Relaxed structures: KTaO3

One point defect at a time was put into KTaO3: O vacancy; Ta vacancy; Ta interstitial. The perfect cell has 40 atoms. Its lattice was held, and the atoms relaxed.

A neutral O vacancy in KTaO3 (Pm-3m), 40-atom cell, spin-polarized, relaxed in PBE:
{"group": "P4/mmm", "cell": {"a": 8.049, "c": 8.049}, "sites": [["K", "4j", 0.2537, 0.2537, 0], ["K", "4k", 0.2538, 0.2538, 0.5], ["O", "1b", 0, 0, 0.5], ["O", "1c", 0.5, 0.5, 0], ["O", "1d", 0.5, 0.5, 0.5], ["O", "2e", 0, 0.5, 0.5], ["O", "2f", 0, 0.5, 0], ["O", "8s", 0, 0.2462, 0.2431], ["O", "8t", 0.2493, 0.5, 0.2502], ["Ta", "2g", 0, 0, 0.2589], ["Ta", "2h", 0.5, 0.5, 0.25], ["Ta", "4i", 0, 0.5, 0.2485]]}

A neutral Ta vacancy in KTaO3 (Pm-3m), 40-atom cell, spin-polarized, relaxed in PBE:
{"group": "Pm-3m", "cell": {"a": 8.049}, "sites": [["K", "8g", 0.2406, 0.2406, 0.2406], ["O", "6e", 0, 0, 0.2642], ["O", "6f", 0.25, 0.5, 0.5], ["O", "12h", 0, 0.2521, 0.5], ["Ta", "1b", 0.5, 0.5, 0.5], ["Ta", "3c", 0, 0.5, 0.5], ["Ta", "3d", 0, 0, 0.5]]}

A neutral Ta interstitial in KTaO3 (Pm-3m), 40-atom cell, spin-polarized, relaxed in PBE:
{"group": "P4/mmm", "cell": {"a": 8.049, "c": 8.049}, "sites": [["K", "2g", 0, 0, 0.3269], ["K", "2h", 0.5, 0.5, 0.251], ["K", "4i", 0, 0.5, 0.252], ["O", "4l", 0, 0.2605, 0], ["O", "4m", 0, 0.2584, 0.5], ["O", "4n", 0.2551, 0.5, 0], ["O", "4o", 0.2537, 0.5, 0.5], ["O", "8r", 0.2493, 0.2493, 0.2498], ["Ta", "1a", 0, 0, 0], ["Ta", "4j", 0.2558, 0.2558, 0], ["Ta", "4k", 0.2538, 0.2538, 0.5]]}
